CoVS2Se2 (P-6m2)

CoVS2Se2 was modelled from FeVS2Se2 (P-6m2; itself made from MoS2 by substitution) by replacing Fe by Co.

How was it computed?
The geometry is from PBE+D3(BJ) (420 eV cutoff) under symmetry constraints. Single-point runs followed with r2SCAN+rVV10.

Computing times, on virtual CPUs of a shared Intel Xeon (Granite Rapids) server
Method | k-points | One run
PBE+D3(BJ) | 13×13×3 | 2.7 min on 1 CPU
r2SCAN+rVV10 | 13×13×3 | 3.8 min on 1 CPU
One run is the wall time to compute the 6-atom cell from scratch, at fixed geometry with those k-points, plus any analysis of its bands, orbitals and charges, which differs between methods.

A machine-learned potential finds that this structure, once disturbed, distorts and gains at least 12 meV per atom. The density of states is a broadened average over interpolated bands, and can be 20% or more from the value at the Fermi level itself. The formation energy's elemental references include the S8 molecule. Bulk CoVS2Se2 was computed with parallel spins. At its relaxed geometry under PBE+D3(BJ), the lower of two antiparallel starts ends within 15 meV per magnetic atom, so the true order is left open.

Where are the atoms?
Hexagonal, P-6m2 (No. 187), with a = 3.261 Å, c = 11.300 Å
S 2i (2/3, 1/3, 0.3923)
V 1e (2/3, 1/3, 0)
Co 1d (1/3, 2/3, 1/2)
Se 2h (1/3, 2/3, 0.1414)

What does the calculation predict?
Formation energy (eV/atom): PBE+D3(BJ) gives −0.489
Spin moment per atom (μB): PBE+D3(BJ) gives 0.14, r2SCAN+rVV10 gives 0.16
Volume per atom (Å³): PBE+D3(BJ) gives 17.34
Density of states at E_F (states/eV per atom): PBE+D3(BJ) gives 0.56, r2SCAN+rVV10 gives 0.38

It has no band gap in PBE+D3(BJ), and the states at the Fermi level are mainly Co d and V d.